Relaxed structures: In2PSb

The outermost plane of P on both faces of a (110) film of In2PSb was replaced by N or As. The film has 16 atoms in its cell. They relaxed, at the in-plane lattice that an earlier step gave it.

A (110) film of In2PSb, about 9 Å thick, relaxed in PBEsol:
16
Lattice="7.556 0 0 -2.4607 7.1441 0 0 0 19.878" pbc="T T F"
Sb 6.228 3.595 6.323
P 3.819 0 6.41
In 1.097 4.747 7.112
In 6.007 0.943 7.273
In 2.551 0.719 8.507
In 5.332 4.464 8.863
P -2.326 7.055 8.875
Sb 2.68 3.48 8.996
Sb 1.45 7.052 10.882
In 6.563 0.892 11.015
P -1.095 3.483 11.003
In 1.321 4.291 11.371
In 4.777 4.515 12.605
In 2.328 1.175 12.766
P 2.589 3.572 13.468
Sb 7.459 0.023 13.555

A (110) film of In2PSb, about 9 Å thick, relaxed in r2SCAN:
16
Lattice="7.556 0 0 -2.4607 7.1441 0 0 0 19.878" pbc="T T F"
Sb 6.227 3.596 6.271
P 3.817 0.008 6.399
In 1.103 4.74 7.049
In 6.027 0.94 7.226
In 2.554 0.719 8.513
In 5.328 4.457 8.832
P -2.333 7.058 8.876
Sb 2.668 3.488 8.965
Sb 1.437 7.06 10.913
In 6.558 0.885 11.046
P -1.103 3.486 11.002
In 1.324 4.291 11.365
In 4.796 4.512 12.652
In 2.333 1.168 12.829
P 2.586 3.58 13.479
Sb 7.458 0.024 13.607

A (110) film of In2PSb, about 9 Å thick, with N for the outermost P, relaxed in PBEsol:
16
Lattice="7.556 0 0 -2.4607 7.1441 0 0 0 20.232" pbc="T T F"
Sb 6.21 3.613 6.593
In 1.12 4.946 7.315
N 1.478 7.018 7.268
In 5.785 0.865 7.497
In 2.589 0.711 8.701
P -2.316 7.04 8.953
Sb 2.702 3.49 9.088
In 5.361 4.464 9.142
In 6.591 0.892 11.09
Sb 1.471 7.062 11.144
P -1.085 3.468 11.279
In 1.358 4.283 11.531
In 4.555 4.437 12.735
In 2.351 1.374 12.917
N 2.708 3.446 12.964
Sb 7.44 0.041 13.639

A (110) film of In2PSb, about 9 Å thick, with N for the outermost P, relaxed in r2SCAN:
16
Lattice="7.556 0 0 -2.4607 7.1441 0 0 0 20.232" pbc="T T F"
Sb 6.212 3.616 6.529
In 1.124 4.947 7.263
N 1.488 7.017 7.267
In 5.803 0.862 7.452
In 2.593 0.709 8.698
P -2.324 7.047 8.967
Sb 2.684 3.493 9.064
In 5.349 4.456 9.097
In 6.579 0.884 11.135
Sb 1.454 7.065 11.169
P -1.094 3.475 11.265
In 1.363 4.281 11.534
In 4.573 4.434 12.78
In 2.354 1.375 12.969
N 2.719 3.445 12.965
Sb 7.443 0.044 13.704

A (110) film of In2PSb, about 9 Å thick, with As for the outermost P, relaxed in PBEsol:
16
Lattice="7.556 0 0 -2.4607 7.1441 0 0 0 20.232" pbc="T T F"
As 3.8 0.022 6.452
Sb 6.227 3.594 6.491
In 1.096 4.718 7.282
In 6.043 0.95 7.439
In 2.546 0.72 8.679
In 5.328 4.465 9.028
P -2.327 7.056 9.067
Sb 2.677 3.479 9.187
Sb 1.447 7.051 11.045
In 6.558 0.893 11.204
P -1.097 3.484 11.165
In 1.315 4.292 11.553
In 4.812 4.522 12.793
In 2.326 1.146 12.95
Sb 7.457 0.022 13.741
As 2.569 3.594 13.78

A (110) film of In2PSb, about 9 Å thick, with As for the outermost P, relaxed in r2SCAN:
16
Lattice="7.556 0 0 -2.4607 7.1441 0 0 0 20.232" pbc="T T F"
As 3.796 0.031 6.443
Sb 6.225 3.594 6.44
In 1.102 4.711 7.217
In 6.061 0.946 7.393
In 2.549 0.719 8.687
In 5.324 4.457 8.999
P -2.334 7.058 9.066
Sb 2.665 3.487 9.153
Sb 1.435 7.059 11.079
In 6.554 0.885 11.233
P -1.104 3.486 11.166
In 1.319 4.291 11.545
In 4.831 4.518 12.839
In 2.333 1.139 13.015
Sb 7.455 0.022 13.792
As 2.566 3.603 13.789
